SrMg2As2O8 (R-3)

SrMg2As2O8 was modelled from BaMg2P2O8 (R-3) by replacing Ba by Sr, then replacing P by As.

We optimised the atoms and lattice with plane-wave r2SCAN in our DFT code, keeping the symmetry. We then ran the hybrid HSE06 (VASP) on the result. For comparison we relaxed it with PBEsol (our DFT code).

Computing times, on virtual CPUs of a shared AMD EPYC server
Method | k-points | One run
r2SCAN (our DFT code) | 6×6×6 | 59 s on 1 CPU
PBEsol (our DFT code) | 6×6×6 | 34 s on 1 CPU
r2SCAN+D3(BJ) (our DFT code) | 6×6×6 | 28 s on 1 CPU
DD-r2SCANH (VASP) | 4×4×4 | not given
HSE06 (VASP) | 3×3×3 | not given
One run is the wall time to compute the 13-atom cell from scratch, at fixed geometry with those k-points, plus any analysis of its bands, orbitals and charges, which differs between methods. One run of DD-r2SCANH (VASP) leaves out the run for its permittivity. Semilocal runs correct the energies, forces and stresses of HSE06 (VASP) for a coarse k-mesh, and a single run's time leaves them out.

The HSE06 k-mesh is coarse, which can put its gap about 0.05 eV off.

The crystal is trigonal (R-3). Its primitive cell in POSCAR format:
SrMg2As2O8
1.0
-2.4928 4.3177 0
2.4928 4.3177 0
-2.4928 -1.4392 -7.3176
O Mg As Sr
8 2 2 1
Direct
0.6546 0.6908 0.0363
0.3454 0.3092 0.9637
0.1316 0.4402 0.6618
0.8684 0.5598 0.3382
0.4282 0.7934 0.6618
0.5718 0.2066 0.3382
0.7784 0.09 0.6618
0.2216 0.91 0.3382
0.8278 0.3445 0.5167
0.1722 0.6555 0.4833
0.5792 0.8416 0.2624
0.4208 0.1584 0.7376
0 0 0

Property | r2SCAN | HSE06 | PBEsol
Band gap (eV) | 4.39 | 5.53 | 3.47
Formation energy (eV/atom) | −2.316 | n/a | −2.158
Volume per atom (Å³) | 12.12 | n/a | 12.08
Mean static permittivity | 16.1 | n/a | 25.7

In r2SCAN the gap is indirect; the valence edge is mainly O p. In VASP, PBEsol gives a mean static permittivity of 22.8 (while in our DFT code it gives 25.7). The hybrid DD-r2SCANH in the program VASP disagrees on the band gap, giving 7.47 eV. SCAN+rVV10 in the program VASP has no result, as its relaxation didn't settle in 14 steps.

At 0 K, r2SCAN finds no imaginary vibration at the zone centre, though the machine-learned potential MACE-MPA-0 finds it unstable, with imaginary vibration at the zone centre (down to 28i cm⁻¹).